Computed properties of MgZnSeTe (Cc)

This crystal was modelled from Zn2SeTe (I-42d) by replacing 50% of the Zn by Mg in an ordered pattern.

How was it computed?
r2SCAN: meta-GGA DFT (our DFT code), gave the structure
HSE06: hybrid DFT (VASP), at the r2SCAN geometry
PBEsol: plane-wave DFT (our DFT code), relaxed for itself

Computing times, on virtual CPUs of a shared AMD EPYC server
Method | k-points | One run
r2SCAN (our DFT code) | 6×6×6 | 3.3 min on 2 CPUs
PBEsol (our DFT code) | 6×6×6 | 2.2 min on 1 CPU
r2SCAN+D3(BJ)+SOC (our DFT code) | 6×6×6 | 3.4 min on 6 CPUs
HSE06 (VASP) | 3×3×3 | not given
DSH (VASP) | 3×3×3 | not given
One run is the wall time to compute the 8-atom cell from scratch, at fixed geometry with those k-points, plus any analysis of its bands, orbitals and charges, which differs between methods. One run of DSH (VASP) leaves out the run for its permittivity.

Spin-orbit coupling is left out of the properties listed below, though the crystal holds Te.

Where are the atoms?
The crystal is monoclinic (Cc). Its primitive cell in extended XYZ format, in Å:
8
Lattice="-3.0568 3.0568 6.0311 3.0102 -3.0102 5.9845 3.0557 3.0091 -6.0078" pbc="T T T"
Mg 1.499 1.353 4.504
Mg -1.366 1.545 7.52
Zn 4.412 1.527 1.491
Zn 1.517 1.642 -1.501
Se 3.118 0.028 2.991
Se 3.016 2.936 -0.002
Te -0.118 3.063 3.018
Te 2.992 -2.905 5.987

Mg has 2 Se at 2.58 and 2 Te at 2.78 to 2.79 Å; Zn has 2 Se at 2.48 and 2 Te at 2.64 Å.

What does the calculation predict?
Band gap (eV): r2SCAN gives 2.37, HSE06 gives 2.71, PBEsol gives 1.71
Formation energy (eV/atom): r2SCAN gives −0.960, PBEsol gives −0.756
Volume per atom (Å³): r2SCAN gives 27.63, PBEsol gives 27.21
Mean static permittivity: r2SCAN gives 8.6, PBEsol gives 9.3
Harmonic-mean electron mass (m_e): r2SCAN gives 0.165
Harmonic-mean hole mass (m_e): r2SCAN gives 0.44

In r2SCAN the gap is direct; the valence edge is mainly Te p and Se p.

What is known of its stability?
At 0 K, r2SCAN finds no imaginary vibration at the zone centre. Its r2SCAN energy of mixing from Zn2SeTe and Mg2SeTe in the I-42d structure is +12 meV/atom.